Computed properties of NaAgCl6 (R-3)

NaAgCl6 was derived from NaAgF6 (R-3) by replacing F by Cl.

How was it computed?
Structure relaxed by r2SCAN in our DFT code. Also run on that structure: the hybrid HSE06 (our DFT code) and M11-L (VASP). Relaxed separately: PBEsol (our DFT code).

Computing times, on virtual CPUs of a shared AMD EPYC server
Method | k-points | One run
r2SCAN (our DFT code) | 7×7×7 | 64 s on 1 CPU
r2SCAN (GPAW) | 7×7×7 | not given
PBEsol (our DFT code) | 7×7×7 | 38 s on 1 CPU
M11-L (VASP) | 7×7×7 | not given
HISS (our DFT code) | 4×4×4 | 36 s on 2 CPUs
HSE06 (our DFT code) | 4×4×4 | 37 s on 2 CPUs
One run is the wall time to compute the 8-atom cell from scratch, at fixed geometry with those k-points, plus any analysis of its bands, orbitals and charges, which differs between methods.

A machine-learned potential finds that this structure, once disturbed, distorts and gains at least 218 meV per atom. M11-L is a meta-GGA of the Minnesota family, with one local exchange at short range and another at long range. M11-L typically makes a semiconductor's gap 0.6 eV too narrow.

Where are the atoms?
Trigonal, R-3 (No. 148, hexagonal axes), with a = 6.168 Å, c = 18.048 Å
Cl 18f (0.3922, 0.0053, 0.0909)
Na 3a (0, 0, 0)
Ag 3b (0, 0, 1/2)

Na has 6 Cl at 2.91 Å; Ag has 6 Cl at 2.37 Å.

What is known of its stability?
At 0 K, PBEsol finds almost no stiffness against one strain.

What does the calculation predict?
Property | Method and value
Band gap (eV) | r2SCAN gives 0.47, HSE06 gives 1.09, PBEsol gives 0.34, M11-L gives 0.24
Formation energy (eV/atom) | r2SCAN gives −0.516, PBEsol gives −0.436
Volume per atom (Å³) | r2SCAN gives 24.78, PBEsol gives 24.00
Harmonic-mean electron mass (m_e) | r2SCAN gives 2.520, PBEsol gives 2.598
Highest TO phonon at Γ (cm⁻¹) | PBEsol gives 312

In r2SCAN the gap is nearly direct; the valence edge is mainly Cl p; the conduction edge is mainly Cl p and Ag d. The hybrid HISS in our DFT code disagrees on the band gap, giving 1.38 eV. r2SCAN+SOC in our DFT code has no result, as its electronic state failed the program's own checks.